Relaxed structures: In2GaSb3

In In2GaSb3, one In atom in 8 (site 2 of 2) was replaced by Sn or Hg. All runs used one cell of 24 atoms, in which the atoms and the lattice relaxed.

Sn substituting for In (site 2 of 2) in In2GaSb3 (P3m1), 1 in 8, relaxed in PBEsol (VASP):
{"group": "P3m1", "cell": {"a": 9.06, "c": 11.148}, "sites": [["Ga", "1b", "1/3", "2/3", 0.3321], ["Ga", "3d", 0.3356, 0.1678, 0.3352], ["In", "1c", "2/3", "1/3", 0.0071], ["In", "3d", 0.166, 0.332, 0.0063], ["In", "3d", 0.5023, 0.0046, 0.6563], ["Sb", "1a", 0, 0, 0.4042], ["Sb", "1b", "1/3", "2/3", 0.0931], ["Sb", "1c", "2/3", "1/3", 0.7535], ["Sb", "3d", 0.001, 0.5005, 0.4038], ["Sb", "3d", 0.1695, 0.339, 0.7518], ["Sb", "3d", 0.3331, 0.1665, 0.0962], ["Sn", "1a", 0, 0, 0.6613]]}

Hg substituting for In (site 2 of 2) in In2GaSb3 (P3m1), 1 in 8, relaxed in PBEsol (VASP):
{"group": "P3m1", "cell": {"a": 8.988, "c": 11.124}, "sites": [["Ga", "1b", "1/3", "2/3", 0.3359], ["Ga", "3d", 0.332, 0.166, 0.3336], ["Hg", "1a", 0, 0, 0.6523], ["In", "1c", "2/3", "1/3", 0.0013], ["In", "3d", 0.0046, 0.5023, 0.662], ["In", "3d", 0.1671, 0.3343, 0.0031], ["Sb", "1a", 0, 0, 0.4059], ["Sb", "1b", "1/3", "2/3", 0.0974], ["Sb", "1c", "2/3", "1/3", 0.7489], ["Sb", "3d", 0.1629, 0.3258, 0.7516], ["Sb", "3d", 0.3341, 0.1671, 0.0949], ["Sb", "3d", 0.5003, 0.0005, 0.4076]]}
